Crystal record: Sn2Cd3Hg3Se2Te6 (P1)

This crystal was derived from MgCd3SeTe3 (Cm; itself made from CdTe by substitution) by replacing 50% of the Cd by Hg in an ordered pattern, then replacing Mg by Sn.

HSE06: hybrid DFT (VASP), gave the structure
r2SCAN: meta-GGA DFT (VASP), relaxed for itself
MACE-MPA-0: machine-learned potential, relaxed for itself

Computing times, on virtual CPUs of a shared Intel Xeon server
Method | k-points | One run
HSE06 (VASP) | 2×2×2 | 9 min on 16 CPUs
r2SCAN (VASP) | 4×4×4 | 8.8 min on 16 CPUs
MACE-MPA-0 | n/a | under 1 s on 1 CPU
One run is the wall time to compute the 16-atom cell from scratch, at fixed geometry with those k-points, plus any analysis of its bands, orbitals and charges, which differs between methods. Semilocal runs correct the energies, forces and stresses of HSE06 (VASP) for a coarse k-mesh, and a single run's time leaves them out.

An atom moved by 1.3 Å as the cell relaxed, so its bonds may not be those that it was built with. The cell's proportions changed by 26% as it relaxed. Spin-orbit coupling is left out of the properties listed below, though the crystal holds Hg and Te. The HSE06 k-mesh is coarse, which can put its gap about 0.1 eV off.

Triclinic, P1 (No. 1), with a = 8.865 Å, b = 8.899 Å, c = 9.093 Å, α = 93.6°, β = 115.0°, γ = 119.3°
Sn (0.738, 0.762, 0.068), (0.282, 0.803, 0.080)
Se (0.326, 0.556, 0.337), (0.823, 0.569, 0.359)
Cd (0.184, 0.340, 0.018), (0.563, 0.436, 0.470), (0.056, 0.928, 0.541)
Hg (0.626, 0.271, 0.915), (0.047, 0.431, 0.426), (0.604, 0.003, 0.551)
Te (0.296, 0.573, 0.832), (0.817, 0.583, 0.844), (0.801, 0.052, 0.370), (0.293, 0.052, 0.382), (0.779, 0.059, 0.900), (0.268, 0.081, 0.907)

Method | Band gap (eV) | Formation energy (eV/atom) | Volume per atom (Å³) | Bulk modulus (GPa)
HSE06 | 0.64 | −0.329 | 33.28 | n/a
r2SCAN | 0.31 | −0.301 | 33.12 | n/a
MACE-MPA-0 | n/a | −0.280 | 34.47 | 22

In HSE06 the gap is indirect. PBEsol in the program VASP disagrees on the band gap, giving 0.05 eV.

At 0 K, MACE-MPA-0 finds no imaginary vibration at the zone centre.